Computed properties of Pb2CaS3 (P-3m1)

This crystal was built from Pb2CdS3 (P-3m1; itself made from PbS by substitution) by replacing Cd by Ca.

How was it computed?
r2SCAN: meta-GGA DFT (our DFT code), gave the structure
HSE06: hybrid DFT (VASP), at the r2SCAN geometry

Computing times, on virtual CPUs of a shared AMD EPYC server
Method | k-points | One run
r2SCAN (our DFT code) | 7×7×3 | 16 s on 1 CPU
r2SCAN (VASP) | 7×7×3 | not given
GLLB-SC (GPAW) | 7×7×3 | not given
TASK (GPAW) | 7×7×3 | not given
HSE06 (VASP) | 4×4×2 | not given
DD-r2SCANH (our DFT code) | 4×4×2 | 32 s on 1 CPU
One run is the wall time to compute the 6-atom cell from scratch, at fixed geometry with those k-points, plus any analysis of its bands, orbitals and charges, which differs between methods. One run of DD-r2SCANH (our DFT code) leaves out the run for its permittivity.

Spin-orbit coupling is left out of the properties listed below, though the crystal holds Pb. The formation energy's elemental references include the S8 molecule. For the thermal conductivity, force constants were fitted to randomly displaced supercells, with k-meshes of their own, for the phonons' Boltzmann equation with three-phonon, four-phonon and isotope scattering. The crystal is perfect, ordered and at its 0 K volume, and conduction and scattering by electrons are left out. With r2SCAN or PBEsol, half of about 90 measured crystals came within a fifth and nine in ten within a factor of 2, not counting the softest and most anharmonic, for which no value is given. Heat that tunnels between modes is added, by Wigner's formula. A learned potential lacks long-range dipole forces, and is typically 10 to 25% from DFT.

Where are the atoms?
Trigonal, P-3m1 (No. 164), with a = 4.154 Å, c = 10.280 Å
S 2d (2/3, 1/3, 0.1538), 1b (0, 0, 1/2)
Ca 1a (0, 0, 0)
Pb 2d (1/3, 2/3, 0.3289)

What is known of its stability?
At 0 K, r2SCAN finds no imaginary vibration at the zone centre.

What does the calculation predict?
Method | Band gap (eV) | Formation energy (eV/atom) | Volume per atom (Å³) | Mean lattice thermal conductivity at 300 K (W/(m K))
r2SCAN | 1.48 | −1.270 | 25.60 | 1.55
HSE06 | 1.71 | n/a | n/a | n/a

In r2SCAN the gap is direct; the valence edge is mainly S p and Pb s; the conduction edge is mainly Pb p and S s. Local-orbital LDA in the program CP2K disagrees on the band gap, giving 0.82 eV. LDA in the program Quantum ESPRESSO disagrees on the band gap, giving 0.87 eV.